Relaxed structures: AuCuSn2

Films of AuCuSn2 with (010) faces were cut to different thicknesses. Each has the bulk's composition, and bare surfaces. Indices refer to the conventional cell of the ordered crystal (Imm2). On the hexagonal axes of the simpler crystal in which Cu and Au aren't told apart, (010) is of the type {0001}. The in-plane lattice was held at the bulk's, and all atoms relaxed.

AuCuSn2 (Imm2), relaxed in PBE:
{"group": "Imm2", "cell": {"a": 4.341, "b": 10.692, "c": 7.452}, "sites": [["Au", "4d", 0, 0.3673, 0.9906], ["Cu", "4d", 0, 0.1177, 0.0084], ["Sn", "2a", 0, 0, 0.6755], ["Sn", "2b", 0, 0.5, 0.6524], ["Sn", "4d", 0, 0.2613, 0.3371]]}

The (010) surface of AuCuSn2 (Imm2), 5.3 Å film, relaxed in PBE:
8
Lattice="7.4524 0 0 0 4.3417 0 0 0 18.1084" pbc="T T F"
Sn 2.589 0 6.667
Au 7.398 0 7.578
Cu 3.714 2.171 7.828
Sn 4.908 0 9.054
Sn 1.226 2.171 9.054
Cu 3.714 2.171 10.281
Au 7.398 0 10.53
Sn 2.589 0 11.441

The (010) surface of AuCuSn2 (Imm2), 10.7 Å film, relaxed in PBE:
16
Lattice="7.4524 0 0 0 4.3417 0 0 0 23.4536" pbc="T T F"
Sn 2.602 0 6.54
Au 0.04 0 7.677
Cu 3.678 2.171 7.749
Sn 4.854 0 8.869
Sn 1.295 2.171 8.983
Cu 3.856 2.171 10.263
Au 7.246 0 10.544
Sn 2.513 0 11.44
Sn 6.24 2.171 12.014
Au 3.52 2.171 12.909
Cu 0.13 0 13.191
Sn 5.021 0 14.47
Sn 1.127 2.171 14.585
Cu 7.404 0 15.705
Au 3.766 2.171 15.776
Sn 6.328 2.171 16.913

The (010) surface of AuCuSn2 (Imm2), 16.0 Å film, relaxed in PBE:
24
Lattice="7.4524 0 0 0 4.3417 0 0 0 28.7987" pbc="T T F"
Sn 2.673 0 6.53
Au 0.101 0 7.64
Cu 3.713 2.171 7.793
Sn 4.913 0 8.858
Sn 1.316 2.171 8.958
Cu 3.888 2.171 10.298
Au 7.32 0 10.516
Sn 2.547 0 11.443
Sn 6.175 2.171 11.878
Au 3.54 2.171 12.973
Cu 7.409 0 13.152
Sn 4.923 0 14.399
Sn 1.044 2.171 14.399
Cu 7.409 0 15.647
Au 3.54 2.171 15.826
Sn 6.175 2.171 16.92
Sn 2.547 0 17.356
Au 7.32 0 18.283
Cu 3.888 2.171 18.5
Sn 1.316 2.171 19.841
Sn 4.913 0 19.94
Cu 3.713 2.171 21.006
Au 0.101 0 21.159
Sn 2.673 0 22.269
